Crystal record: ZrPdCuIn (F-43m)

This crystal was built from ZrRhCuIn (F-43m) by replacing Rh by Pd.

VASP relaxed the cell in r2SCAN, with PBE PAW potentials (Cu, Zr_sv, Pd, In_d), a 500 eV cutoff, Gaussian smearing of 0.1 eV. That geometry also served for the hybrid HSE06 (VASP) and RPA@r2SCAN (VASP). A copy was also relaxed with PBEsol (VASP).

Computing times, on virtual CPUs of a shared Intel Xeon server
Method | k-points | One run
r2SCAN (VASP) | 9×9×9 | not given
r2SCAN (GPAW) | 9×9×9 | 4.5 min on 2 CPUs
PBEsol (VASP) | 9×9×9 | not given
MGGAC (VASP) | 9×9×9 | not given
TPSS (VASP) | 9×9×9 | not given
HSE06 (VASP) | 8×8×8 | not given
RPA@r2SCAN (VASP) | n/a | not given
One run is the wall time to compute the 4-atom cell from scratch, at fixed geometry with those k-points, plus any analysis of its bands, orbitals and charges, which differs between methods. HSE06 (VASP) takes its exact exchange from every second k-point along each axis. The RPA's time for a cell covers about twenty starts of its program, on the primitive cell and several k-meshes, which count as one run.

The RPA's numerical error is about 5 meV per atom in a crystal with a clear gap and 15 in one without, or at times three times that, so it doesn't resolve smaller differences. The Fermi velocity is from interpolated bands, which at times puts it 10 to 20% too low. HSE06 tends to make a metal's bands too wide and its moments too large, so a GGA is often nearer to measurement. The density of states is a broadened average over interpolated bands, and can be 20% or more from the value at the Fermi level itself.

The crystal is cubic (F-43m). Its primitive cell in fractional coordinates:
a, b, c = 4.594, 4.594, 4.594 Å; α, β, γ = 60°, 60°, 60°
Cu 0.25 0.25 0.25
Zr 0 0 0
Pd 0.75 0.75 0.75
In 0.5 0.5 0.5

Property | Method and value
Formation energy (eV/atom) | r2SCAN gives −0.537, PBEsol gives −0.516, RPA@r2SCAN gives −0.552
Volume per atom (Å³) | r2SCAN gives 17.14, PBEsol gives 16.76
Density of states at E_F (states/eV per atom) | r2SCAN gives 0.36, HSE06 gives 0.26, PBEsol gives 0.38
Mean Fermi velocity (10⁵ m/s) | r2SCAN gives 5.0, HSE06 gives 6.3, PBEsol gives 4.8

It has no band gap in r2SCAN. It has none in HSE06 either.

At 0 K, the machine-learned potential PET-OMat-S finds no imaginary vibration in a supercell of 32 atoms.